Crystal record: Mg2Cd2ZnS5 (Cm)

The starting structure is that of CdS (F-43m), with 2/5 of the Cd replaced by Mg and 1/5 of the Cd replaced by Zn in one ordered arrangement.

Method
We optimised the atoms and lattice with plane-wave HSE06, keeping the symmetry. We then ran r2SCAN+SOC on the result. For comparison we relaxed it with r2SCAN.

Computing times, on virtual CPUs of a shared AMD EPYC server
Method | k-points | One run
HSE06 | 6×6×6 | 1.9 min on 8 CPUs
r2SCAN | 6×6×6 | 2 min on 2 CPUs
r2SCAN+SOC | 6×6×6 | 5.5 min on 2 CPUs
One run is the wall time to compute the 10-atom cell from scratch, at fixed geometry with those k-points, plus any analysis of its bands, orbitals and charges, which differs between methods.

The formation energy's elemental references include the S8 molecule.

Properties
Band gap (eV): HSE06 gives 3.06, r2SCAN gives 2.53, r2SCAN+SOC gives 2.51
Formation energy (eV/atom): HSE06 gives −1.130, r2SCAN gives −1.187
Volume per atom (Å³): HSE06 gives 23.16, r2SCAN gives 23.02
Harmonic-mean electron mass (m_e): r2SCAN gives 0.226, r2SCAN+SOC gives 0.225

In HSE06 the gap is direct.

Stability
At 0 K, PBEsol in a DFT program finds no imaginary vibration at the zone centre.

Structure
The crystal is monoclinic (Cm). Its primitive cell in POSCAR format:
Mg2Cd2ZnS5
1.0
0 -4.0263 0
-6.68 2.0132 -0.0024
-1.8249 2.0132 -8.6108
Mg S Zn Cd
2 5 1 2
Direct
0.1985 0.6029 0.7941
0.8015 0.4047 0.1982
0.7854 0.1363 0.4345
0.3978 0.9446 0.851
0.0058 0.7416 0.2701
0.6025 0.5604 0.6445
0.2077 0.3674 0.0481
0.5989 0.7944 0.4034
0.0059 0.9992 0.0125
0.3961 0.1986 0.5936

Mg has 4 S at 2.44 to 2.46 Å; Zn has 4 S at 2.36 to 2.39 Å; Cd has 4 S at 2.53 to 2.55 Å.